Relaxed structures: Ge2SSe

In Ge2SSe, one Se atom in 9 was replaced by As, Sb or Bi. All runs used one cell of 36 atoms, in which the atoms and the lattice relaxed.

Ge2SSe (P3m1), relaxed in rVV10:
{"group": "P3m1", "cell": {"a": 3.79, "c": 7.907}, "sites": [["Ge", "1c", "2/3", "1/3", 0.0093], ["Ge", "1c", "2/3", "1/3", 0.4958], ["S", "1b", "1/3", "2/3", 0.1731], ["Se", "1a", 0, 0, 0.6803]]}

As substituting for Se in Ge2SSe (P3m1), 1 in 9, relaxed in rVV10:
{"group": "R3m", "cell": {"a": 11.287, "c": 23.787}, "sites": [["As", "3a", 0, 0, 0.1025], ["Ge", "9b", 0.2152, 0.1076, 0.165], ["Ge", "9b", 0.2183, 0.1091, 0.9999], ["Ge", "9b", 0.2207, 0.1104, 0.6629], ["Ge", "9b", 0.2217, 0.4434, 0.1687], ["Ge", "9b", 0.222, 0.4439, 0.5014], ["Ge", "9b", 0.2222, 0.4444, 0.9972], ["S", "9b", 0.1101, 0.2202, 0.944], ["S", "9b", 0.1108, 0.2215, 0.6085], ["S", "9b", 0.1111, 0.5555, 0.942], ["Se", "3a", 0, 0, 0.4412], ["Se", "3a", 0, 0, 0.7733], ["Se", "18c", 0.0004, 0.3347, 0.1066]]}

Sb substituting for Se in Ge2SSe (P3m1), 1 in 9, relaxed in rVV10:
{"group": "R3m", "cell": {"a": 11.341, "c": 23.858}, "sites": [["Ge", "9b", 0.2189, 0.1094, 0.6616], ["Ge", "9b", 0.2192, 0.4383, 0.8341], ["Ge", "9b", 0.2194, 0.1097, 0.9995], ["Ge", "9b", 0.2216, 0.4432, 0.1689], ["Ge", "9b", 0.222, 0.111, 0.3307], ["Ge", "9b", 0.2222, 0.4444, 0.5005], ["S", "9b", 0.1097, 0.2194, 0.9451], ["S", "9b", 0.1098, 0.2196, 0.6069], ["S", "9b", 0.111, 0.222, 0.2756], ["Sb", "3a", 0, 0, 0.1013], ["Se", "3a", 0, 0, 0.4421], ["Se", "3a", 0, 0, 0.7723], ["Se", "18c", 0.0001, 0.336, 0.1067]]}

Bi substituting for Se in Ge2SSe (P3m1), 1 in 9, relaxed in rVV10:
{"group": "R3m", "cell": {"a": 11.358, "c": 23.954}, "sites": [["Bi", "3a", 0, 0, 0.1012], ["Ge", "9b", 0.2166, 0.4331, 0.8353], ["Ge", "9b", 0.219, 0.1095, 0.6617], ["Ge", "9b", 0.2204, 0.1102, 0.9985], ["Ge", "9b", 0.2215, 0.443, 0.1686], ["Ge", "9b", 0.2221, 0.4442, 0.4999], ["Ge", "9b", 0.2222, 0.4444, 0.9974], ["S", "9b", 0.1097, 0.2195, 0.607], ["S", "9b", 0.11, 0.2199, 0.9449], ["S", "9b", 0.1109, 0.2219, 0.2761], ["Se", "3a", 0, 0, 0.4423], ["Se", "3a", 0, 0, 0.7722], ["Se", "18c", 0.0028, 0.3336, 0.4402]]}
